Relaxed structures from a DFT study of Li on Al's site in AlN (P63mc)

They can include metastable forms, forms that only their symmetry keeps from distorting, and reference structures, such as a clean host or a free molecule. Many lattices were held, and may come from another functional.

A supercell with the defect (35 Al, 1 Li and 36 N atoms, charge -2), relaxed in r2SCAN:
72
Lattice="9.3154 0 0 4.6577 8.0673 0 0 0 9.952" pbc="T T T"
Li 9.315 1.793 0.012
Al 4.658 4.482 0.007
N 3.107 1.792 1.913
N 6.203 1.792 1.913
N 4.655 4.48 1.911
N 7.757 4.483 1.913
N 10.869 4.483 1.913
N 6.209 7.164 1.913
N 9.313 7.169 1.906
N 12.417 7.164 1.913
N 9.313 1.791 2.064
Al 1.531 0.908 2.48
Al 4.657 0.899 2.486
Al 7.784 0.908 2.48
Al 3.099 3.582 2.487
Al 6.216 3.582 2.487
Al 9.315 3.56 2.48
Al 4.657 6.281 2.487
Al 7.76 6.273 2.486
Al 10.87 6.273 2.486
N 1.576 0.886 4.403
N 4.66 0.895 4.391
N 7.744 0.886 4.403
N 3.109 3.589 4.39
N 6.211 3.589 4.39
N 9.318 3.612 4.403
N 4.66 6.275 4.39
N 7.768 6.278 4.391
N 10.868 6.278 4.391
Al 9.315 1.793 4.942
Al 3.105 1.789 4.986
Al 6.211 1.789 4.986
Al 4.658 4.482 4.985
Al 7.766 4.484 4.986
Al 10.865 4.484 4.986
Al 6.213 7.173 4.986
Al 9.315 7.171 4.989
Al 12.418 7.173 4.986
N 3.11 1.797 6.872
N 6.2 1.797 6.872
N 9.313 1.791 6.851
N 4.655 4.48 6.882
N 7.751 4.483 6.872
N 10.875 4.483 6.872
N 6.206 7.159 6.872
N 9.313 7.169 6.89
N 12.42 7.159 6.872
Al 1.543 0.901 7.507
Al 4.657 0.903 7.495
Al 7.771 0.901 7.507
Al 3.101 3.583 7.48
Al 6.214 3.583 7.48
Al 9.315 3.575 7.507
Al 4.657 6.279 7.48
Al 7.756 6.271 7.494
Al 10.874 6.271 7.494
N 1.652 0.842 9.332
N 7.668 0.842 9.332
N 9.318 3.7 9.332
N 4.66 0.909 9.384
N 3.113 3.591 9.374
N 6.207 3.591 9.374
N 4.66 6.271 9.374
N 7.756 6.272 9.384
N 10.879 6.272 9.384
Al 9.315 7.171 9.947
Al 3.076 1.777 9.95
Al 6.239 1.777 9.95
Al 7.791 4.465 9.95
Al 10.84 4.465 9.95
Al 6.21 7.204 9.95
Al 12.421 7.204 9.95

A supercell with the defect (95 Al, 1 Li and 96 N atoms, charge -2), relaxed in r2SCAN:
192
Lattice="12.4205 0 0 6.2102 10.7565 0 0 0 14.928" pbc="T T T"
Al 3.08 1.779 0.003
Al 6.21 1.795 0.014
Al 9.34 1.779 0.003
Li 12.42 1.792 0.018
Al 4.652 4.479 0.011
Al 7.769 4.479 0.011
Al 10.892 4.467 0.003
Al 13.949 4.467 0.003
Al 6.21 7.178 0.011
Al 9.314 7.17 0.014
Al 12.42 7.161 0.004
Al 15.527 7.17 0.014
Al 7.762 9.889 0.003
Al 10.859 9.865 0.004
Al 13.981 9.865 0.004
Al 17.078 9.889 0.003
N 3.115 1.795 1.915
N 6.21 1.795 1.917
N 9.305 1.794 1.915
N 4.659 4.483 1.914
N 7.761 4.483 1.914
N 10.861 4.489 1.916
N 13.98 4.489 1.915
N 6.21 7.169 1.914
N 9.313 7.169 1.917
N 12.42 7.171 1.911
N 15.527 7.169 1.917
N 7.765 9.85 1.916
N 17.074 9.85 1.915
N 10.868 9.859 1.911
N 13.972 9.859 1.911
N 12.42 1.792 2.079
Al 1.534 0.907 2.475
Al 4.653 0.899 2.492
Al 7.767 0.899 2.492
Al 10.886 0.907 2.475
Al 3.098 3.581 2.49
Al 6.21 3.586 2.495
Al 9.323 3.581 2.49
Al 12.421 3.564 2.475
Al 4.658 6.275 2.496
Al 7.763 6.275 2.496
Al 10.868 6.27 2.492
Al 13.973 6.27 2.492
Al 6.21 8.972 2.49
Al 9.311 8.966 2.492
Al 12.42 8.964 2.489
Al 15.53 8.966 2.492
N 1.579 0.882 4.408
N 4.664 0.895 4.397
N 7.757 0.895 4.397
N 10.842 0.882 4.408
N 3.108 3.587 4.398
N 6.211 3.587 4.398
N 9.314 3.587 4.398
N 12.421 3.616 4.408
N 4.659 6.275 4.399
N 7.763 6.275 4.399
N 10.867 6.281 4.397
N 13.975 6.281 4.397
N 6.211 8.962 4.398
N 9.32 8.96 4.397
N 12.421 8.964 4.394
N 15.521 8.96 4.397
Al 12.42 1.793 4.904
Al 3.106 1.79 4.978
Al 6.21 1.792 4.981
Al 9.314 1.789 4.978
Al 4.656 4.481 4.981
Al 7.764 4.481 4.981
Al 10.87 4.485 4.978
Al 13.971 4.485 4.978
Al 6.21 7.173 4.981
Al 9.316 7.172 4.981
Al 12.42 7.171 4.98
Al 15.525 7.172 4.981
Al 7.766 9.861 4.978
Al 10.868 9.86 4.98
Al 13.973 9.86 4.98
Al 17.074 9.861 4.978
N 12.42 1.792 6.843
N 3.11 1.794 6.88
N 6.21 1.793 6.882
N 9.309 1.794 6.88
N 4.66 4.483 6.882
N 7.76 4.483 6.882
N 10.863 4.485 6.88
N 13.977 4.485 6.88
N 6.21 7.168 6.882
N 9.314 7.17 6.882
N 12.42 7.172 6.881
N 15.526 7.17 6.882
N 7.763 9.854 6.88
N 10.869 9.859 6.881
N 13.971 9.859 6.882
N 17.076 9.854 6.88
Al 1.546 0.901 7.45
Al 10.875 0.9 7.45
Al 12.42 3.577 7.45
Al 4.657 0.897 7.472
Al 7.764 0.897 7.472
Al 3.105 3.586 7.468
Al 6.21 3.585 7.473
Al 9.315 3.586 7.468
Al 4.658 6.275 7.473
Al 7.763 6.275 7.473
Al 10.868 6.274 7.472
Al 13.973 6.274 7.472
Al 6.21 8.964 7.468
Al 9.315 8.964 7.472
Al 12.42 8.964 7.475
Al 15.526 8.964 7.472
N 1.551 0.898 9.349
N 10.87 0.898 9.349
N 12.421 3.584 9.349
N 4.659 0.895 9.367
N 7.762 0.895 9.367
N 3.108 3.587 9.361
N 6.211 3.586 9.37
N 9.314 3.587 9.361
N 4.658 6.275 9.37
N 7.763 6.275 9.37
N 10.869 6.277 9.367
N 13.973 6.277 9.367
N 6.211 8.962 9.361
N 9.318 8.964 9.367
N 12.421 8.964 9.374
N 15.524 8.964 9.367
Al 3.099 1.792 9.959
Al 6.21 1.791 9.967
Al 9.321 1.792 9.959
Al 12.42 1.793 9.968
Al 4.655 4.48 9.965
Al 7.766 4.48 9.965
Al 10.871 4.477 9.959
Al 13.969 4.477 9.959
Al 6.21 7.174 9.965
Al 9.317 7.172 9.967
Al 12.42 7.168 9.969
Al 15.524 7.172 9.967
Al 7.76 9.866 9.959
Al 10.866 9.861 9.969
Al 13.975 9.861 9.969
Al 17.08 9.866 9.959
N 3.108 1.797 11.842
N 9.311 1.797 11.842
N 12.42 1.792 11.848
N 10.862 4.482 11.842
N 13.978 4.482 11.842
N 7.76 9.855 11.842
N 17.08 9.855 11.842
N 6.21 1.792 11.859
N 4.658 4.482 11.86
N 7.761 4.482 11.86
N 6.21 7.169 11.859
N 9.315 7.171 11.859
N 12.42 7.169 11.864
N 15.525 7.171 11.859
N 10.866 9.86 11.864
N 13.974 9.86 11.864
Al 1.546 0.9 12.497
Al 4.648 0.902 12.463
Al 7.772 0.902 12.463
Al 10.874 0.9 12.497
Al 3.097 3.581 12.455
Al 6.21 3.584 12.455
Al 9.324 3.581 12.455
Al 12.421 3.578 12.497
Al 4.657 6.275 12.455
Al 7.764 6.275 12.455
Al 10.867 6.263 12.463
Al 13.973 6.263 12.463
Al 6.21 8.973 12.455
Al 9.306 8.969 12.463
Al 12.42 8.964 12.46
Al 15.535 8.969 12.463
N 1.662 0.834 14.317
N 10.76 0.834 14.317
N 3.113 3.59 14.349
N 9.309 3.59 14.349
N 12.421 3.712 14.317
N 6.21 8.956 14.349
N 4.677 0.903 14.355
N 7.744 0.903 14.355
N 6.211 3.591 14.353
N 4.662 6.273 14.353
N 7.759 6.273 14.353
N 10.853 6.288 14.355
N 13.989 6.288 14.355
N 9.32 8.944 14.355
N 15.522 8.944 14.355
N 12.421 8.964 14.355

A supercell with the defect (35 Al, 1 Li and 36 N atoms, charge -2), relaxed in HSE06 with r2SCAN's correction to the forces for the k-mesh:
72
Lattice="9.3133 0 0 4.6567 8.0656 0 0 0 9.9491" pbc="T T T"
Li 9.313 1.792 0.013
Al 4.657 4.481 0.006
N 3.106 1.791 1.912
N 6.202 1.792 1.912
N 4.654 4.479 1.91
N 7.755 4.482 1.912
N 10.866 4.482 1.912
N 6.207 7.162 1.912
N 9.311 7.167 1.905
N 12.414 7.163 1.912
N 9.311 1.79 2.065
Al 1.53 0.908 2.48
Al 4.656 0.899 2.485
Al 7.782 0.908 2.48
Al 3.098 3.581 2.486
Al 6.214 3.581 2.486
Al 9.313 3.559 2.48
Al 4.656 6.28 2.486
Al 7.758 6.272 2.485
Al 10.868 6.272 2.485
N 1.576 0.886 4.402
N 4.659 0.895 4.39
N 7.742 0.886 4.402
N 3.109 3.588 4.389
N 6.21 3.588 4.389
N 9.316 3.611 4.402
N 4.659 6.273 4.389
N 7.766 6.277 4.39
N 10.865 6.277 4.39
Al 9.313 1.793 4.94
Al 3.104 1.789 4.985
Al 6.209 1.789 4.985
Al 4.657 4.481 4.983
Al 7.764 4.483 4.985
Al 10.862 4.483 4.985
Al 6.212 7.172 4.985
Al 9.313 7.17 4.988
Al 12.415 7.172 4.985
N 9.311 1.79 6.849
N 3.109 1.797 6.87
N 6.199 1.797 6.87
N 4.654 4.479 6.88
N 7.749 4.482 6.87
N 10.872 4.482 6.87
N 6.204 7.157 6.87
N 9.311 7.167 6.888
N 12.417 7.157 6.87
Al 1.543 0.901 7.506
Al 4.656 0.903 7.492
Al 7.77 0.901 7.506
Al 3.1 3.582 7.478
Al 6.213 3.582 7.478
Al 9.313 3.574 7.506
Al 4.656 6.278 7.478
Al 7.755 6.269 7.492
Al 10.871 6.269 7.492
N 1.651 0.843 9.33
N 7.667 0.843 9.33
N 9.316 3.698 9.33
N 4.659 0.908 9.381
N 3.112 3.59 9.372
N 6.206 3.59 9.372
N 4.659 6.27 9.372
N 7.755 6.27 9.381
N 10.877 6.27 9.381
Al 3.076 1.776 9.947
Al 6.238 1.776 9.947
Al 7.79 4.464 9.947
Al 10.837 4.464 9.947
Al 6.209 7.203 9.947
Al 9.313 7.17 9.944
Al 12.418 7.203 9.947

A supercell with the defect (35 Al, 1 Li and 36 N atoms, charge -2), relaxed in PBEsol with r2SCAN's correction to the forces for the k-mesh:
72
Lattice="9.3391 0 0 4.6695 8.0879 0 0 0 9.9644" pbc="T T T"
Li 9.339 1.797 0.015
Al 4.67 4.494 0.006
N 3.115 1.796 1.916
N 6.218 1.796 1.916
N 4.667 4.491 1.914
N 7.776 4.494 1.916
N 10.897 4.494 1.916
N 6.224 7.182 1.916
N 9.336 7.187 1.909
N 12.448 7.182 1.915
N 9.336 1.795 2.063
Al 1.536 0.91 2.48
Al 4.669 0.901 2.488
Al 7.802 0.91 2.48
Al 3.107 3.591 2.49
Al 6.231 3.591 2.49
Al 9.339 3.571 2.48
Al 4.669 6.297 2.49
Al 7.78 6.289 2.488
Al 10.897 6.289 2.488
N 1.581 0.888 4.407
N 4.672 0.898 4.397
N 7.763 0.888 4.407
N 3.118 3.598 4.397
N 6.227 3.598 4.397
N 9.342 3.623 4.407
N 4.672 6.291 4.397
N 7.788 6.295 4.397
N 10.895 6.295 4.397
Al 9.339 1.798 4.941
Al 3.113 1.794 4.992
Al 6.226 1.794 4.992
Al 4.67 4.494 4.991
Al 7.786 4.495 4.992
Al 10.893 4.495 4.992
Al 6.229 7.192 4.992
Al 9.339 7.189 4.995
Al 12.449 7.192 4.992
N 3.117 1.801 6.882
N 6.216 1.801 6.882
N 9.336 1.795 6.855
N 4.667 4.491 6.892
N 7.771 4.494 6.882
N 10.901 4.494 6.882
N 6.221 7.178 6.882
N 9.336 7.187 6.901
N 12.451 7.178 6.882
Al 1.546 0.904 7.516
Al 4.669 0.906 7.504
Al 7.792 0.904 7.516
Al 3.109 3.592 7.489
Al 6.23 3.592 7.489
Al 9.339 3.582 7.516
Al 4.669 6.295 7.489
Al 7.776 6.287 7.504
Al 10.901 6.287 7.504
N 1.65 0.849 9.348
N 7.695 0.849 9.348
N 9.342 3.701 9.348
N 4.672 0.912 9.398
N 3.121 3.6 9.388
N 6.223 3.6 9.388
N 4.672 6.287 9.388
N 7.776 6.288 9.398
N 10.907 6.287 9.398
Al 3.084 1.782 9.962
Al 6.255 1.782 9.962
Al 7.811 4.476 9.962
Al 10.868 4.476 9.962
Al 6.225 7.223 9.962
Al 9.339 7.189 9.959
Al 12.453 7.222 9.962
